Relaxed structures: Ga4AlSb5

In Ga4AlSb5, every Sb atom was replaced by P, As or Bi. Each began in the structure of Ga4AlSb5, and the atoms and the lattice relaxed within its symmetry.

Ga4AlBi5 (I-4), held on the lattice of Ga4AlSb5, relaxed in PBEsol (VASP):
{"group": "I-4", "cell": {"a": 9.682, "c": 6.123}, "sites": [["Al", "2b", 0, 0, 0.5], ["Bi", "2d", 0, 0.5, 0.75], ["Bi", "8g", 0.1004, 0.2002, 0.2478], ["Ga", "8g", 0.1004, 0.6991, 0.0008]]}
